Mn4Fe2AlPb (I4/mmm)

Mn4Fe2AlPb was built from Mn2FeGa (P4/mmm) by replacing Ga by Zn, then replacing Zn by Pb, then replacing 50% of the Pb by Al in an ordered pattern. Relaxed with PBEsol (Quantum ESPRESSO) in place of PBEsol (our DFT code), this cell has proportions that differ by 2%, so its geometry is uncertain.

We optimised the atoms and lattice with plane-wave PBEsol in our DFT code, keeping the symmetry. For comparison we relaxed it with the hybrid HSE06 (our DFT code) and the machine-learned potential SevenNet-0.

Computing times, on virtual CPUs of a shared AMD EPYC server
Method | k-points | One run
PBEsol (our DFT code) | 9×9×9 | 74 s on 1 CPU
r2SCAN (our DFT code) | 9×9×9 | 83 s on 1 CPU
mBEEF (VASP) | 9×9×9 | not given
HSE06 (our DFT code) | 7×7×7 | 64 s on 16 CPUs
SevenNet-0 | n/a | under 1 s on 1 CPU
PBEsol+DMFT (w2dynamics) | 10×10×10 | not given
One run is the wall time to compute the 8-atom cell from scratch, at fixed geometry with those k-points, plus any analysis of its bands, orbitals and charges, which differs between methods. DMFT's k-points and times are for primitive cells, which can have fewer atoms, and one run covers its bands and all the iterations of its loop.

The formation energy's elemental references include antiferromagnetic fcc Mn. HSE06 tends to make a metal's bands too wide and its moments too large, so a GGA is often nearer to measurement. The density of states is a broadened average over interpolated bands, and can be 20% or more from the value at the Fermi level itself. Bulk Mn4Fe2AlPb was computed with parallel spins. At its relaxed geometry under PBEsol, the lower of two antiparallel starts ends about 40 meV per magnetic atom higher, and no other order was tried.

The crystal is tetragonal, I4/mmm (No. 139), with a = 5.416 Å, c = 7.052 Å. Its sites are Mn 8f (1/4, 1/4, 1/4); Fe 4c (0, 1/2, 0); Al 2a (0, 0, 0); Pb 2b (0, 0, 1/2).

Property | Method and value
Formation energy (eV/atom) | PBEsol gives 0.250, SevenNet-0 gives 0.189
Spin moment per atom (μB) | PBEsol gives 1.55, HSE06 gives 2.77
Volume per atom (Å³) | PBEsol gives 12.93, SevenNet-0 gives 13.48
Bulk modulus (GPa) | PBEsol gives 146, SevenNet-0 gives 143
Density of states within 0.4 eV of E_F (states/eV per atom) | PBEsol gives 0.97, HSE06 gives 0.31
Shear modulus (GPa) | PBEsol gives 72, SevenNet-0 gives 50

It has no band gap in PBEsol, and the states at the Fermi level are mainly Mn d and Fe d. It has none in HSE06 either. In Quantum ESPRESSO, PBEsol gives a spin moment per atom of 1.69 μB. Dynamical mean-field theory (PBEsol+DMFT in w2dynamics; U = 6.6 eV and J = 0.82 eV on Fe d; U = 6 eV and J = 0.76 eV on Mn d) describes the paramagnet at 600 K. Such results depend on U and J. The paramagnet is a bad metal, in which d electrons of Mn and Fe scatter too strongly to form quasiparticles, so it has no mass enhancement. It has unscreened d moments of up to 2.5 μB.

At 0 K, PBEsol finds no imaginary vibration at the zone centre, though SevenNet-0 finds it unstable, with imaginary vibration at the zone centre (down to 65i cm⁻¹). In PBEsol it is unstable against its elements.